Monoclinic Hf2ZrVO8 from first principles

This crystal was modelled from Hf2ZrTiO8 (C2/m; itself made from HfO2 by substitution) by replacing Ti by V.

Method
We optimised the atoms and lattice with plane-wave PBEsol in VASP, keeping the symmetry. We then ran r2SCAN+rVV10 (VASP) on the result. For comparison we relaxed it with the machine-learned potential MACE-MPA-0.

Computing times, on virtual CPUs of a shared server
Method | k-points | One run
PBEsol (VASP) | 9×9×5 | 5.2 min on 16 CPUs
r2SCAN+rVV10 (VASP) | 9×9×5 | 16 min on 16 CPUs
MACE-MPA-0 | n/a | under 1 s on 1 CPU
One run is the wall time to compute the 12-atom cell from scratch, at fixed geometry with those k-points, plus any analysis of its bands, orbitals and charges, which differs between methods.

A machine-learned potential finds that this structure, once disturbed, distorts and gains at least 64 meV per atom. The spins were started parallel, and another order may lie lower.

Structure
data_Hf2ZrVO8
_symmetry_space_group_name_H-M 'C2/m'
_symmetry_Int_Tables_number 12
_cell_length_a 11.697
_cell_length_b 3.508
_cell_length_c 6.046
_cell_angle_alpha 90
_cell_angle_beta 99.86
_cell_angle_gamma 90
loop_
_atom_site_label
_atom_site_fract_x
_atom_site_fract_y
_atom_site_fract_z
O1 0.0618 0 0.1718
O2 0.1862 0 0.5604
O3 0.4415 0 0.2997
O4 0.6842 0 0.0637
V1 0 0.5 0
Zr1 0 0 0.5
Hf1 0.2478 0 0.2453

Properties
Band gap (eV): PBEsol gives 0.00, r2SCAN+rVV10 gives 0.12
Formation energy (eV/atom): PBEsol gives −3.182
Spin moment per atom (μB): PBEsol gives 0.08, r2SCAN+rVV10 gives 0.08
Volume per atom (Å³): PBEsol gives 10.18, MACE-MPA-0 gives 10.65
Bulk modulus (GPa): MACE-MPA-0 gives 241

It has no band gap in PBEsol, and the states at the Fermi level are mainly V d.

Stability
At 0 K, MACE-MPA-0 finds it unstable, with imaginary vibration at the zone centre (down to 78i cm⁻¹).